Crystal record: Co2PdNi (Pmmm)

The starting structure is that of FePd (P4/mmm), with half of the Pd replaced by Ni and Fe replaced by Co in one ordered arrangement.

Structure relaxed by PBE in the program VASP. Also run on that structure: r2SCAN+rVV10 (VASP). Relaxed separately: the machine-learned potential PET-OMat-S.

Computing times, on virtual CPUs of a shared server
Method | k-points | One run
PBE (VASP) | 14×10×7 | 2.5 min on 1 CPU
r2SCAN+rVV10 (VASP) | 14×10×7 | 13 min on 4 CPUs
PET-OMat-S | n/a | under 1 s on 1 CPU
One run is the wall time to compute the 4-atom cell from scratch, at fixed geometry with those k-points, plus any analysis of its bands, orbitals and charges, which differs between methods.

The plasma energy is the unscreened one, from the bands' slopes on the Fermi surface, which was sampled on a fine grid of its own, and not on the k-mesh. It is not the plasmon's energy, which is shifted by transitions between bands. Among metals that have been measured, Drude fits to optical data mostly come within 10% of such values for simple and noble metals. They are up to about 40% lower for transition metals and their compounds, and lower still for strongly correlated ones. The mean over directions is a root mean square. Bulk Co2PdNi was computed with parallel spins. At its relaxed geometry under PBE, the lower of two antiparallel starts ends about 50 meV per magnetic atom higher, and no other order was tried.

data_Co2PdNi
_symmetry_space_group_name_H-M 'Pmmm'
_symmetry_Int_Tables_number 47
_cell_length_a 2.588
_cell_length_b 3.638
_cell_length_c 5.162
_cell_angle_alpha 90
_cell_angle_beta 90
_cell_angle_gamma 90
loop_
_atom_site_label
_atom_site_fract_x
_atom_site_fract_y
_atom_site_fract_z
Co1 0 0 0.2724
Ni1 0.5 0.5 0.5
Pd1 0.5 0.5 0

At 0 K, PBE finds no imaginary vibration at the zone centre. In PBE it is unstable against its elements.

Formation energy (eV/atom): PBE gives 0.056, PET-OMat-S gives 0.051
Spin moment per atom (μB): PBE gives 1.17, r2SCAN+rVV10 gives 1.25
Volume per atom (Å³): PBE gives 12.15, PET-OMat-S gives 12.11
Drude plasma energy (mean over directions), in eV: PBE gives 6.06

It has no band gap in PBE, and the states at the Fermi level are mainly Co d and Ni d.